Relaxed structures: La3InO

In La3InO, one In atom in 7 was replaced by Si, Ge or Tl. All runs used one cell of 35 atoms, in which the atoms and the lattice relaxed.

La3InO (R-3m), relaxed in r2SCAN:
{"group": "R-3m", "cell": {"a": 7.191, "c": 8.809}, "sites": [["In", "3a", 0, 0, 0], ["La", "9e", 0, 0.5, 0], ["O", "3b", 0, 0, 0.5]]}

La3InO (started in R-3m), relaxed in PBEsol:
{"group": "Pm-3m", "cell": {"a": 5.011}, "sites": [["In", "1a", 0, 0, 0], ["La", "3c", 0, 0.5, 0.5], ["O", "1b", 0.5, 0.5, 0.5]]}

La3InO (R-3m), relaxed in HISS:
{"group": "R-3m", "cell": {"a": 7.189, "c": 8.803}, "sites": [["In", "3a", 0, 0, 0], ["La", "9e", 0, 0.5, 0], ["O", "3b", 0, 0, 0.5]]}

La3InO (started in R-3m), relaxed in HSE06:
{"group": "Pm-3m", "cell": {"a": 5.077}, "sites": [["In", "1a", 0, 0, 0], ["La", "3c", 0, 0.5, 0.5], ["O", "1b", 0.5, 0.5, 0.5]]}

Si substituting for In in La3InO (R-3m), 1 in 7, relaxed in r2SCAN:
{"group": "R-3", "cell": {"a": 18.953, "c": 8.774}, "sites": [["In", "18f", 0.0479, 0.2384, 0.6655], ["La", "9e", 0, 0.5, 0], ["La", "18f", 0.0233, 0.1171, 0.3287], ["La", "18f", 0.0236, 0.6184, 0.3344], ["La", "18f", 0.0699, 0.8599, 0.0004], ["O", "3b", 0, 0, 0.5], ["O", "18f", 0.0476, 0.2378, 0.1666], ["Si", "3a", 0, 0, 0]]}

Si substituting for In in La3InO (R-3m), 1 in 7, relaxed in PBEsol:
{"group": "R-3", "cell": {"a": 18.68, "c": 8.648}, "sites": [["In", "18f", 0.0478, 0.2384, 0.6655], ["La", "9e", 0, 0.5, 0], ["La", "18f", 0.0234, 0.117, 0.3286], ["La", "18f", 0.0236, 0.6185, 0.3343], ["La", "18f", 0.0699, 0.8599, 0.0003], ["O", "3b", 0, 0, 0.5], ["O", "18f", 0.0475, 0.2377, 0.1666], ["Si", "3a", 0, 0, 0]]}

Si substituting for In in La3InO (R-3m), 1 in 7, relaxed in HSE06:
{"group": "R-3", "cell": {"a": 18.92, "c": 8.755}, "sites": [["In", "18f", 0.0479, 0.2384, 0.6655], ["La", "9e", 0, 0.5, 0], ["La", "18f", 0.0233, 0.117, 0.3288], ["La", "18f", 0.0236, 0.6183, 0.3346], ["La", "18f", 0.0697, 0.86, 0.0005], ["O", "3b", 0, 0, 0.5], ["O", "18f", 0.0476, 0.2379, 0.1666], ["Si", "3a", 0, 0, 0]]}

Ge substituting for In in La3InO (R-3m), 1 in 7, relaxed in r2SCAN:
{"group": "R-3", "cell": {"a": 18.96, "c": 8.778}, "sites": [["Ge", "3a", 0, 0, 0], ["In", "18f", 0.0479, 0.2384, 0.6656], ["La", "9e", 0, 0.5, 0], ["La", "18f", 0.0235, 0.1174, 0.3295], ["La", "18f", 0.0237, 0.6185, 0.3342], ["La", "18f", 0.0702, 0.8594, 0.0003], ["O", "3b", 0, 0, 0.5], ["O", "18f", 0.0476, 0.2378, 0.1666]]}

Ge substituting for In in La3InO (R-3m), 1 in 7, relaxed in PBEsol:
{"group": "R-3", "cell": {"a": 18.689, "c": 8.652}, "sites": [["Ge", "3a", 0, 0, 0], ["In", "18f", 0.0479, 0.2383, 0.6657], ["La", "9e", 0, 0.5, 0], ["La", "18f", 0.0235, 0.1174, 0.3294], ["La", "18f", 0.0237, 0.6186, 0.3341], ["La", "18f", 0.0702, 0.8594, 0.0002], ["O", "3b", 0, 0, 0.5], ["O", "18f", 0.0475, 0.2378, 0.1666]]}

Ge substituting for In in La3InO (R-3m), 1 in 7, relaxed in HSE06:
{"group": "R-3", "cell": {"a": 18.93, "c": 8.76}, "sites": [["Ge", "3a", 0, 0, 0], ["In", "18f", 0.0479, 0.2384, 0.6657], ["La", "9e", 0, 0.5, 0], ["La", "18f", 0.0234, 0.1174, 0.3297], ["La", "18f", 0.0236, 0.6184, 0.3344], ["La", "18f", 0.0701, 0.8595, 0.0004], ["O", "3b", 0, 0, 0.5], ["O", "18f", 0.0476, 0.2379, 0.1667]]}

Tl substituting for In in La3InO (R-3m), 1 in 7, relaxed in r2SCAN:
{"group": "R-3", "cell": {"a": 19.025, "c": 8.809}, "sites": [["In", "18f", 0.0477, 0.2381, 0.6667], ["La", "9e", 0, 0.5, 0], ["La", "18f", 0.0238, 0.619, 0.3333], ["La", "18f", 0.0239, 0.1192, 0.3337], ["La", "18f", 0.0716, 0.857, 0.9999], ["O", "3b", 0, 0, 0.5], ["O", "18f", 0.0476, 0.238, 0.1666], ["Tl", "3a", 0, 0, 0]]}

Tl substituting for In in La3InO (R-3m), 1 in 7, relaxed in PBEsol:
{"group": "R-3", "cell": {"a": 18.752, "c": 8.68}, "sites": [["In", "18f", 0.0477, 0.2381, 0.6667], ["La", "9e", 0, 0.5, 0], ["La", "18f", 0.0238, 0.6191, 0.3333], ["La", "18f", 0.0239, 0.1192, 0.3337], ["La", "18f", 0.0715, 0.857, 0.9999], ["O", "3b", 0, 0, 0.5], ["O", "18f", 0.0476, 0.2381, 0.1667], ["Tl", "3a", 0, 0, 0]]}

Tl substituting for In in La3InO (R-3m), 1 in 7, relaxed in HISS:
{"group": "R-3", "cell": {"a": 19.02, "c": 8.802}, "sites": [["In", "18f", 0.0476, 0.2381, 0.6667], ["La", "9e", 0, 0.5, 0], ["La", "18f", 0.0238, 0.619, 0.3333], ["La", "18f", 0.0239, 0.1192, 0.3337], ["La", "18f", 0.0716, 0.857, 0.9999], ["O", "3b", 0, 0, 0.5], ["O", "18f", 0.0476, 0.238, 0.1666], ["Tl", "3a", 0, 0, 0]]}

Tl substituting for In in La3InO (R-3m), 1 in 7, relaxed in HSE06:
{"group": "R-3", "cell": {"a": 18.996, "c": 8.794}, "sites": [["In", "18f", 0.0476, 0.2381, 0.6667], ["La", "9e", 0, 0.5, 0], ["La", "18f", 0.0238, 0.619, 0.3333], ["La", "18f", 0.0239, 0.1192, 0.3337], ["La", "18f", 0.0716, 0.857, 0.9999], ["O", "3b", 0, 0, 0.5], ["O", "18f", 0.0476, 0.2381, 0.1666], ["Tl", "3a", 0, 0, 0]]}
